Relaxed structures: In2Ga2S3Se

In In2Ga2S3Se, a fraction x of the Ga atoms was replaced by Al. Every composition used one cell of 8 atoms with 2 of these sites, and the atoms and the lattice relaxed.

In2Ga2S3Se (Pm), relaxed in PBEsol (VASP):
{"group": "Pm", "cell": {"a": 4.437, "b": 3.824, "c": 10.289, "beta": 90.42}, "sites": [["Ga", "1a", 0.1335, 0, 0.8678], ["Ga", "1b", 0.6303, 0.5, 0.6303], ["In", "1a", 0.9266, 0, 0.1084], ["In", "1b", 0.3876, 0.5, 0.3966], ["S", "1a", 0.0154, 0, 0.3533], ["S", "1a", 0.9458, 0, 0.6568], ["S", "1b", 0.4496, 0.5, 0.8408], ["Se", "1b", 0.5112, 0.5, 0.146]]}
